Computed properties of PdPt7Te12 (Pm)

This crystal was modelled from Pt2Te3 (R-3m) by replacing 12.5% of the Pt by Pd in an ordered pattern.

Method
The geometry is from PBEsol (VASP, 450 eV cutoff) under symmetry constraints. Values from the machine-learned potential PET-OMat-S follow a separate relaxation.

Computing times, on virtual CPUs of a shared Intel Xeon server
Method | k-points | One run
PBEsol (VASP) | 8×5×2 | 2.7 min on 6 CPUs
r2SCAN (VASP) | 8×5×2 | 3.8 min on 8 CPUs
PET-OMat-S | n/a | under 1 s on 1 CPU
One run is the wall time to compute the 20-atom cell from scratch, at fixed geometry with those k-points, plus any analysis of its bands, orbitals and charges, which differs between methods.

The density of states is a broadened average over interpolated bands, and can be 20% or more from the value at the Fermi level itself.

Properties
Method | Formation energy (eV/atom) | Volume per atom (Å³) | Bulk modulus (GPa) | Density of states within 0.4 eV of E_F (states/eV per atom)
PBEsol | −0.389 | 23.35 | n/a | 0.35
PET-OMat-S | −0.385 | 25.14 | 48 | n/a

It has no band gap in PBEsol, and the states at the Fermi level are mainly Te p and Pt d.

Stability
At 0 K, PET-OMat-S finds no imaginary vibration in a supercell of 40 atoms. Its PBEsol energy of mixing from Pt2Te3 and Pd2Te3 in the R-3m structure is +5 meV/atom.

Structure
The crystal is monoclinic (Pm). Its primitive cell in fractional coordinates:
a, b, c = 4.013, 6.946, 16.915 Å; α, β, γ = 82.1°, 90°, 90°
Te 0.5 0.7548 0.235
Te 0 0.2544 0.2347
Te 0.5 0.2445 0.7645
Te 0 0.7464 0.7645
Te 0 0.3575 0.9264
Te 0.5 0.8588 0.9264
Te 0 0.6422 0.0731
Te 0.5 0.1423 0.0723
Te 0 0.4618 0.6146
Te 0.5 0.9617 0.6154
Te 0 0.5382 0.386
Te 0.5 0.0378 0.3863
Pd 0.5 0.5515 0.8465
Pt 0 0.0515 0.8465
Pt 0.5 0.4489 0.1531
Pt 0 0.9484 0.153
Pt 0.5 0.6524 0.5428
Pt 0 0.1525 0.5427
Pt 0.5 0.3473 0.458
Pt 0 0.8473 0.4582